Relaxed structures: HfTi2GeO8

In HfTi2GeO8, every Ge atom was replaced by Si or Zr. Each began in the structure of HfTi2GeO8, and the atoms and the lattice relaxed within its symmetry.

HfTi2GeO8 (Pmm2), relaxed in PBEsol (VASP):
{"group": "Pmm2", "cell": {"a": 3.787, "b": 3.793, "c": 9.873}, "sites": [["Ge", "1c", 0.5, 0, 0.2396], ["Hf", "1d", 0.5, 0.5, 0.4969], ["O", "1a", 0, 0, 0.2019], ["O", "1a", 0, 0, 0.801], ["O", "1b", 0, 0.5, 0.5587], ["O", "1b", 0, 0.5, 0.9601], ["O", "1c", 0.5, 0, 0.0491], ["O", "1c", 0.5, 0, 0.4315], ["O", "1d", 0.5, 0.5, 0.2806], ["O", "1d", 0.5, 0.5, 0.7173], ["Ti", "1a", 0, 0, 0.0017], ["Ti", "1b", 0, 0.5, 0.7616]]}

HfTi2SiO8 (Pmm2), held on the lattice of HfTi2GeO8, relaxed in PBEsol (VASP):
{"group": "Pmm2", "cell": {"a": 3.787, "b": 3.793, "c": 9.873}, "sites": [["Hf", "1d", 0.5, 0.5, 0.488], ["O", "1a", 0, 0, 0.2102], ["O", "1a", 0, 0, 0.8056], ["O", "1b", 0, 0.5, 0.5537], ["O", "1b", 0, 0.5, 0.9629], ["O", "1c", 0.5, 0, 0.0643], ["O", "1c", 0.5, 0, 0.4176], ["O", "1d", 0.5, 0.5, 0.2725], ["O", "1d", 0.5, 0.5, 0.7127], ["Si", "1c", 0.5, 0, 0.2401], ["Ti", "1a", 0, 0, 0.0108], ["Ti", "1b", 0, 0.5, 0.7614]]}
